Relaxed structures: Sr2AgAuBi2

Films of Sr2AgAuBi2 with (11-20) faces were cut to different thicknesses. Each has the bulk's composition, and bare surfaces. The in-plane lattice was held at the bulk's, and all atoms relaxed.

The (11-20) surface of Sr2AgAuBi2 (P-6m2), 4.9 Å film, relaxed in PBE (Quantum ESPRESSO):
12
Lattice="8.819 0 0 0 8.5238 0 0 0 15.4585" pbc="T T F"
Bi 4.409 4.287 6.161
Bi 0 1.284 6.374
Ag 0 4.186 6.573
Au 4.409 1.498 6.888
Sr 2.202 7.158 6.933
Sr 6.617 7.158 6.933
Sr 2.202 2.896 8.525
Sr 6.617 2.896 8.525
Au 4.409 5.76 8.57
Ag 0 8.448 8.885
Bi 0 5.546 9.084
Bi 4.409 0.025 9.298

The (11-20) surface of Sr2AgAuBi2 (P-6m2), 7.4 Å film, relaxed in PBE (Quantum ESPRESSO):
18
Lattice="8.819 0 0 0 8.5238 0 0 0 17.9171" pbc="T T F"
Bi 0 1.139 6.209
Bi 4.409 4.531 6.198
Ag 0 3.873 6.755
Sr 2.203 7.126 6.773
Sr 6.616 7.126 6.773
Au 4.409 1.844 6.887
Ag 0 0.285 8.959
Sr 2.226 2.837 8.959
Sr 6.593 2.837 8.959
Au 4.409 5.334 8.959
Bi 0 5.734 8.959
Bi 4.409 8.407 8.959
Au 4.409 1.844 11.03
Sr 2.203 7.126 11.144
Sr 6.616 7.126 11.144
Ag 0 3.873 11.162
Bi 0 1.139 11.708
Bi 4.409 4.531 11.719

The (11-20) surface of Sr2AgAuBi2 (P-6m2), 9.8 Å film, relaxed in PBE (Quantum ESPRESSO):
24
Lattice="8.819 0 0 0 8.5238 0 0 0 20.3756" pbc="T T F"
Bi 4.409 4.466 6.151
Bi 0 1.174 6.285
Ag 0 3.94 6.678
Sr 2.224 7.138 6.83
Sr 6.595 7.138 6.83
Au 4.409 1.798 6.908
Au 4.409 5.521 8.788
Ag 0 0.115 8.936
Sr 2.193 2.84 8.887
Sr 6.626 2.84 8.887
Bi 0 5.7 8.922
Bi 4.409 8.471 9.043
Bi 4.409 4.209 11.332
Ag 0 4.377 11.44
Bi 0 1.438 11.454
Sr 2.193 7.102 11.489
Sr 6.626 7.102 11.489
Au 4.409 1.259 11.587
Sr 2.224 2.877 13.545
Sr 6.595 2.877 13.545
Au 4.409 6.06 13.467
Ag 0 8.202 13.697
Bi 0 5.436 14.091
Bi 4.409 0.205 14.224
